Computed properties of AuInPd2 (P4mm)

This crystal was derived from AuInSn2 (Cmm2; itself made from In by substitution) by replacing Sn by Pd.

How was it computed?
Our DFT code relaxed the cell in r2SCAN, with our DFT code's soft PAW datasets, plane waves to 500 eV, Gaussian smearing of 0.1 eV. A copy was also relaxed with the hybrid HSE06 (our DFT code), PBEsol (our DFT code) and the hybrid HISS+SOC (our DFT code).

Computing times, on virtual CPUs of a shared AMD EPYC server
Method | k-points | One run
r2SCAN (our DFT code) | 12×12×5 | 41 s on 1 CPU
r2SCAN (GPAW) | 12×12×5 | not given
PBEsol (our DFT code) | 12×12×5 | 26 s on 1 CPU
r2SCAN+D3(BJ)-ATM (our DFT code) | 12×12×5 | 38 s on 1 CPU
r2SCAN-L (VASP) | 12×12×5 | not given
HSE06 (our DFT code) | 10×10×4 | 41 s on 4 CPUs
HISS+SOC (our DFT code) | 10×10×4 | 1.9 min on 12 CPUs
One run is the wall time to compute the 4-atom cell from scratch, at fixed geometry with those k-points, plus any analysis of its bands, orbitals and charges, which differs between methods.

The cell's proportions changed by 43% as it relaxed. A machine-learned potential finds that this structure, once disturbed, distorts and gains at least 6 meV per atom. The Fermi velocity is from interpolated bands, which at times puts it 10 to 20% too low. HSE06 tends to make a metal's bands too wide and its moments too large, so a GGA is often nearer to measurement. HISS+SOC tends to make a metal's bands too wide and its moments too large, so a GGA is often nearer to measurement. HISS is a doubly range-separated hybrid on PBE, with exact exchange only at middle range. The density of states is a broadened average over interpolated bands, and can be 20% or more from the value at the Fermi level itself.

Where are the atoms?
The crystal is tetragonal (P4mm). Its primitive cell in POSCAR format:
AuInPd2
1.0
2.4541 -2.4541 0
2.4541 2.4541 0
0 0 5.6523
In Pd Au
1 2 1
Direct
0.5 0.5 0.264
0.5 0.5 0.7557
0 0 0.4922
0 0 0.9881

What is known of its stability?
At 0 K, PBEsol finds it unstable against strain, though HSE06 finds no imaginary vibration at the zone centre.

What does the calculation predict?
Property | r2SCAN | HSE06 | PBEsol | HISS+SOC
Formation energy (eV/atom) | −0.323 | −0.410 | −0.287 | n/a
Volume per atom (Å³) | 17.02 | 17.05 | 16.58 | 16.87
Density of states at E_F (states/eV per atom) | 0.33 | 0.29 | 0.36 | 0.26
Highest phonon at Γ (cm⁻¹) | n/a | 171 | 174 | n/a
Mean Fermi velocity (10⁵ m/s) | 7.8 | 9.3 | 7.3 | 9.9

It has no band gap in r2SCAN. It has none in HSE06 or HISS+SOC either.